Crystal record: AgAu6In (P-6m2)

This crystal was built from AgCu6In (P-6m2) by replacing Cu by Au.

Method
We optimised the atoms and lattice with plane-wave r2SCAN in VASP, keeping the symmetry. We then ran the hybrid HSE06 (VASP) on the result. For comparison we relaxed it with PBEsol (VASP) and the machine-learned potential PET-MAD-S 1.6.

Computing times, on virtual CPUs of a shared Intel Xeon server
Method | k-points | One run
r2SCAN (VASP) | 9×9×9 | not given
r2SCAN (GPAW) | 9×9×9 | 2.4 min on 8 CPUs
PBEsol (VASP) | 9×9×9 | not given
r2SCAN+D3(BJ) (VASP) | 9×9×9 | not given
TM (VASP) | 9×9×9 | not given
HSE06 (VASP) | 8×8×8 | not given
PET-MAD-S 1.6 | n/a | under 1 s on 1 CPU
One run is the wall time to compute the 8-atom cell from scratch, at fixed geometry with those k-points, plus any analysis of its bands, orbitals and charges, which differs between methods. HSE06 (VASP) takes its exact exchange from every second k-point along each axis.

HSE06 tends to make a metal's bands too wide and its moments too large, so a GGA is often nearer to measurement. The density of states is a broadened average over interpolated bands, and can be 20% or more from the value at the Fermi level itself. A review of the runs doubts the density of states from PBEsol (VASP), r2SCAN (VASP), r2SCAN+D3(BJ) (VASP), TM (VASP) and HSE06 (VASP), as the k-mesh, or the interpolation on it, may be too coarse.

Structure
data_AgAu6In
_symmetry_space_group_name_H-M 'P-6m2'
_symmetry_Int_Tables_number 187
_cell_length_a 5.856
_cell_length_b 5.856
_cell_length_c 4.827
_cell_angle_alpha 90
_cell_angle_beta 90
_cell_angle_gamma 120
loop_
_atom_site_label
_atom_site_fract_x
_atom_site_fract_y
_atom_site_fract_z
Au1 0.1673 0.3346 0
Au2 0.5007 0.0014 0.5
Ag1 0.6667 0.3333 0
In1 0 0 0.5

Properties
Property | Method and value
Formation energy (eV/atom) | r2SCAN gives −0.106, PBEsol gives −0.099, PET-MAD-S 1.6 gives −0.080
Volume per atom (Å³) | r2SCAN gives 17.92, PBEsol gives 17.35, PET-MAD-S 1.6 gives 18.21
Bulk modulus (GPa) | PET-MAD-S 1.6 gives 106
Density of states within 0.4 eV of E_F (states/eV per atom) | r2SCAN gives 0.25, HSE06 gives 0.21, PBEsol gives 0.27

It has no band gap in r2SCAN. It has none in HSE06 either. With 12×12×12 k-points in place of 9×9×9, r2SCAN gives a density of states within 0.4 eV of E_F of 0.27 states/eV per atom.

Stability
At 0 K, PET-MAD-S 1.6 finds no imaginary vibration in a supercell of 64 atoms.